Magnetic moments of Gd3MnB5Si2 (Cmcm)

The starting structure is that of Gd3MnB7 (Cmcm), with the B on one of its sites replaced by Si.

VASP relaxed the atoms and the lattice in PBE+U, with PBE PAW potentials (B, Si, Mn_pv, Gd), a 520 eV cutoff, Gaussian smearing of 0.1 eV, U = 6 eV on Gd f and 7×7×3 k-points along the computed cell's own vectors. The spins are collinear and spin–orbit coupling is left out, so no moment has an orbital part. An atom's moment is the part within a sphere round it, so the atoms' moments needn't add up to the cell's. In a test, such moments on V to Ni lay typically 0.2 to 0.4 μB from measured ordered moments.

Computing times, on virtual CPUs of a shared Intel Xeon server
Method | k-points | Work | Runs | Total CPU time
PBE+U (VASP) | 7×7×3 | 1 cell of 22 atoms, relaxed | 5 | 56 h
A total includes any relaxation, mostly from another method's geometry, and further runs for band edges, spin states, other properties or references, whose cells and meshes can differ.

The PBE+U formation energy is against the pure elements, each relaxed by the same method, and has no fitted corrections. In a test on known compounds, such values lay typically 0.05 eV per atom from measured enthalpies, and over 0.18 in one case of ten. It doesn't show whether the crystal is stable against other compounds.

The crystal is orthorhombic (Cmcm). Its 22-atom cell in JSON:
{"lattice_angstrom": [[-3.6919, 0.0, 0.0], [-1.8459, 8.4558, 0.0], [0.0, 0.0, -9.6878]], "species": ["B", "B", "B", "B", "B", "B", "B", "B", "B", "B", "Si", "Si", "Si", "Si", "Mn", "Mn", "Gd", "Gd", "Gd", "Gd", "Gd", "Gd"], "fractional": [[0.4644, 0.0713, 0.25], [0.5356, 0.9287, 0.75], [0.6144, 0.7713, 0.1606], [0.3856, 0.2287, 0.6606], [0.3856, 0.2287, 0.8394], [0.6144, 0.7713, 0.3394], [0.5182, 0.9636, 0.0953], [0.4818, 0.0364, 0.5953], [0.4818, 0.0364, 0.9047], [0.5182, 0.9636, 0.4047], [0.7163, 0.5674, 0.4627], [0.2837, 0.4326, 0.9627], [0.2837, 0.4326, 0.5373], [0.7163, 0.5674, 0.0373], [0.0472, 0.9056, 0.25], [0.9528, 0.0944, 0.75], [0.9026, 0.1947, 0.4351], [0.0974, 0.8053, 0.9351], [0.0974, 0.8053, 0.5649], [0.9026, 0.1947, 0.0649], [0.2334, 0.5332, 0.25], [0.7666, 0.4668, 0.75]]}

Spin moments in μB, in the same order of atoms:
PBE+U: −0.03 −0.03 −0.01 −0.01 −0.01 −0.01 −0.01 −0.01 −0.01 −0.01 −0.02 −0.02 −0.02 −0.02 −0.60 −0.60 6.90 6.90 6.90 6.90 6.89 6.89

Net spin moment of the 22-atom cell: PBE+U gives 41.73 μB
Formation energy: PBE+U gives −0.468 eV/atom
Volume: PBE+U gives 13.75 Å³ per atom

In PBE+U the state given has antiparallel spins that don't cancel, and no gap or one of under 0.1 eV. Its spins started with sizes of 4 μB on Mn and 7 μB on Gd. The crystal was first relaxed from a start with the spin of Gd opposed to those of the 3d metals, and two other patterns of signs were then tried at that geometry. Both ended with much the same moments as the first. An order that wasn't tried may lie lower. The relaxation kept the symmetry of the atoms and their starting spins. Any distortions of under 0.02 Å were then averaged out.